Relaxed structures: Cs5RbCl6

In Cs5RbCl6, every Cl atom was replaced by F, Br or I. Each began in the structure of Cs5RbCl6, and the atoms and the lattice relaxed within its symmetry.

Cs5RbBr6 (P-3m1), held on the lattice of Cs5RbCl6, relaxed in PBEsol:
{"group": "P-3m1", "cell": {"a": 4.832, "c": 23.723}, "sites": [["Br", "2c", 0, 0, 0.2446], ["Br", "2d", "1/3", "2/3", 0.0745], ["Br", "2d", "1/3", "2/3", 0.5851], ["Cs", "1b", 0, 0, 0.5], ["Cs", "2d", "1/3", "2/3", 0.3298], ["Cs", "2d", "1/3", "2/3", 0.8405], ["Rb", "1a", 0, 0, 0]]}
